Relaxed structures: Tl2HfSe3

Films of Tl2HfSe3 with (010) faces were cut to different thicknesses. Each has the bulk's composition, and bare surfaces. The in-plane lattice was held at the bulk's, and all atoms relaxed.

Tl2HfSe3 (P21/m), relaxed in HSE06:
{"group": "P2_1/m", "cell": {"a": 8.247, "b": 3.922, "c": 10.999, "beta": 97.39}, "sites": [["Hf", "2e", 0.4126, 0.75, 0.839], ["Se", "2e", 0.136, 0.75, 0.698], ["Se", "2e", 0.3116, 0.25, 0.9848], ["Se", "2e", 0.451, 0.75, 0.2793], ["Tl", "2e", 0.0589, 0.75, 0.1585], ["Tl", "2e", 0.2571, 0.25, 0.5162]]}

Tl2HfSe3 (P21/m), relaxed in PBEsol:
{"group": "P2_1/m", "cell": {"a": 8.032, "b": 3.855, "c": 10.593, "beta": 97.03}, "sites": [["Hf", "2e", 0.4103, 0.75, 0.8354], ["Se", "2e", 0.1286, 0.75, 0.6911], ["Se", "2e", 0.3064, 0.25, 0.9869], ["Se", "2e", 0.4482, 0.75, 0.2884], ["Tl", "2e", 0.0651, 0.75, 0.157], ["Tl", "2e", 0.2528, 0.25, 0.5007]]}

Tl2HfSe3 (P21/m), relaxed in r2SCAN:
{"group": "P2_1/m", "cell": {"a": 8.218, "b": 3.915, "c": 10.801, "beta": 97.4}, "sites": [["Hf", "2e", 0.4112, 0.75, 0.8361], ["Se", "2e", 0.1335, 0.75, 0.6933], ["Se", "2e", 0.3109, 0.25, 0.9851], ["Se", "2e", 0.4529, 0.75, 0.285], ["Tl", "2e", 0.0614, 0.75, 0.159], ["Tl", "2e", 0.2521, 0.25, 0.5038]]}

The (010) surface of Tl2HfSe3 (P21/m), 4.0 Å film, relaxed in HSE06:
12
Lattice="10.9971 -0.0417 0 -1.0283 8.1831 0 0 0 14.9777" pbc="T T F"
Se 9.968 5.059 5.976
Se 2.946 3.487 6.212
Tl 1.3 0.907 6.621
Tl 4.611 6.011 6.657
Se 7.926 1.233 6.925
Hf 1.11 4.723 7.352
Hf 8.859 3.418 7.626
Se 2.043 6.909 8.053
Tl 5.358 2.13 8.32
Tl 8.669 7.235 8.356
Se 7.023 4.654 8.766
Se 0.001 3.082 9.002

The (010) surface of Tl2HfSe3 (P21/m), 4.0 Å film, relaxed in PBEsol:
12
Lattice="10.5939 -0.0154 0 -0.9714 7.9731 0 0 0 14.9777" pbc="T T F"
Se 9.603 5.027 6.001
Se 2.927 3.388 6.194
Tl 1.224 0.873 6.662
Tl 4.593 5.904 6.68
Se 7.571 1.175 6.885
Hf 1.121 4.609 7.374
Hf 8.501 3.349 7.604
Se 2.051 6.782 8.092
Tl 5.029 2.053 8.298
Tl 8.398 7.084 8.316
Se 6.695 4.57 8.783
Se 0.02 2.931 8.977

The (010) surface of Tl2HfSe3 (P21/m), 4.0 Å film, relaxed in r2SCAN:
12
Lattice="10.8009 -0.0532 0 -1.0186 8.1538 0 0 0 14.9777" pbc="T T F"
Se 9.775 5.008 5.964
Se 2.947 3.461 6.218
Tl 1.239 0.911 6.613
Tl 4.633 6.021 6.631
Se 7.757 1.189 6.955
Hf 1.112 4.712 7.342
Hf 8.67 3.389 7.635
Se 2.026 6.912 8.023
Tl 5.149 2.08 8.347
Tl 8.544 7.19 8.364
Se 6.835 4.64 8.759
Se 0.007 3.093 9.014

The (010) surface of Tl2HfSe3 (P21/m), 5.9 Å film, relaxed in HSE06:
18
Lattice="10.9971 -0.0417 0 -1.0283 8.1831 0 0 0 16.9553" pbc="T T F"
Se 8.974 2.071 4.835
Tl 0.743 1.09 5.159
Tl 4.113 5.751 6.135
Se 2.521 3.366 6.54
Se -0.523 5.636 6.53
Hf 9.168 3.494 6.787
Tl 4.328 1.901 8.478
Se 10.612 2.186 8.478
Se 7.225 3.984 8.478
Hf 1.326 4.597 8.478
Se 2.617 6.774 8.478
Tl 8.511 6.908 8.478
Hf 9.168 3.494 10.168
Se 2.521 3.366 10.415
Se -0.523 5.636 10.426
Tl 4.113 5.751 10.82
Tl 0.743 1.09 11.796
Se 8.974 2.071 12.121

The (010) surface of Tl2HfSe3 (P21/m), 5.9 Å film, relaxed in PBEsol:
18
Lattice="10.5939 -0.0154 0 -0.9714 7.9731 0 0 0 16.9553" pbc="T T F"
Se 8.605 2.034 4.899
Tl 0.684 0.929 5.525
Tl 4.235 5.539 6.34
Se -0.521 5.57 6.545
Se 2.473 3.278 6.552
Hf 8.759 3.474 6.826
Tl 4.24 1.843 8.478
Se 10.196 2.128 8.478
Se 6.791 3.989 8.478
Hf 1.288 4.502 8.478
Se 2.573 6.672 8.478
Tl 8.113 6.826 8.478
Hf 8.759 3.474 10.129
Se 2.473 3.278 10.404
Se -0.521 5.57 10.41
Tl 4.235 5.539 10.615
Tl 0.684 0.929 11.431
Se 8.605 2.034 12.057

The (010) surface of Tl2HfSe3 (P21/m), 5.9 Å film, relaxed in r2SCAN:
18
Lattice="10.8009 -0.0532 0 -1.0186 8.1538 0 0 0 16.9553" pbc="T T F"
Se 8.765 2.041 4.872
Tl 0.71 1.001 5.388
Tl 4.242 5.684 6.262
Se 2.508 3.376 6.545
Se -0.557 5.641 6.529
Hf 8.93 3.494 6.795
Tl 4.287 1.875 8.478
Se 10.379 2.181 8.478
Se 6.976 4.002 8.478
Hf 1.31 4.599 8.478
Se 2.596 6.774 8.478
Tl 8.284 6.918 8.478
Hf 8.93 3.494 10.16
Se 2.508 3.376 10.41
Se -0.557 5.641 10.426
Tl 4.242 5.684 10.693
Tl 0.71 1.001 11.567
Se 8.765 2.041 12.083

The (010) surface of Tl2HfSe3 (P21/m), 7.9 Å film, relaxed in HSE06:
24
Lattice="10.9971 -0.0417 0 -1.0283 8.1831 0 0 0 18.933" pbc="T T F"
Se 7.804 1.656 5.992
Se -0.588 5.39 6.289
Tl 4.498 5.827 6.38
Tl 1.47 0.555 6.474
Se 2.839 3.444 6.532
Hf 8.949 3.498 7.19
Tl 7.984 7.865 8.015
Tl 5.491 1.981 8.099
Hf 1.287 4.689 8.072
Se 2.375 7.017 8.139
Se 7.222 4.467 8.745
Se 10.581 2.404 8.751
Se 2.747 3.674 10.188
Se -0.613 5.738 10.182
Se 7.594 1.124 10.794
Tl 4.478 6.16 10.834
Tl 1.985 0.276 10.918
Hf 8.682 3.453 10.861
Hf 1.02 4.644 11.743
Se 7.129 4.698 12.401
Tl 8.499 7.587 12.459
Tl 5.47 2.314 12.553
Se 10.557 2.751 12.644
Se 2.165 6.485 12.941

The (010) surface of Tl2HfSe3 (P21/m), 7.9 Å film, relaxed in PBEsol:
24
Lattice="10.5939 -0.0154 0 -0.9714 7.9731 0 0 0 18.933" pbc="T T F"
Se 7.452 1.554 6.067
Se -0.607 5.31 6.336
Se 2.829 3.371 6.549
Tl 1.341 0.588 6.555
Tl 4.548 5.724 6.629
Hf 8.584 3.41 7.238
Hf 1.266 4.589 8.085
Tl 7.738 7.58 8.059
Tl 5.19 1.87 8.162
Se 2.311 6.923 8.195
Se 10.235 2.333 8.776
Se 6.863 4.382 8.783
Se 2.76 3.575 10.15
Se -0.612 5.625 10.157
Se 7.312 1.035 10.738
Hf 8.356 3.368 10.848
Tl 4.433 6.088 10.771
Tl 1.885 0.378 10.874
Hf 1.038 4.548 11.695
Tl 5.074 2.234 12.304
Se 6.794 4.586 12.384
Tl 8.282 7.37 12.377
Se 10.23 2.648 12.597
Se 2.17 6.403 12.866

The (010) surface of Tl2HfSe3 (P21/m), 7.9 Å film, relaxed in r2SCAN:
24
Lattice="10.8009 -0.0532 0 -1.0186 8.1538 0 0 0 18.933" pbc="T T F"
Se 7.604 1.594 6.017
Se -0.621 5.353 6.289
Tl 1.391 0.558 6.486
Se 2.836 3.439 6.509
Tl 4.574 5.801 6.504
Hf 8.743 3.441 7.206
Hf 1.276 4.667 8.049
Tl 5.279 1.901 8.133
Se 2.335 7.01 8.122
Tl 7.806 7.775 8.06
Se 10.405 2.367 8.748
Se 7.023 4.413 8.768
Se 2.76 3.687 10.165
Se -0.622 5.733 10.185
Se 7.447 1.091 10.811
Tl 4.504 6.199 10.8
Tl 1.976 0.325 10.873
Hf 8.506 3.434 10.884
Hf 1.04 4.66 11.727
Tl 5.208 2.299 12.429
Se 6.946 4.662 12.424
Tl 8.392 7.542 12.447
Se 10.403 2.747 12.644
Se 2.178 6.507 12.916
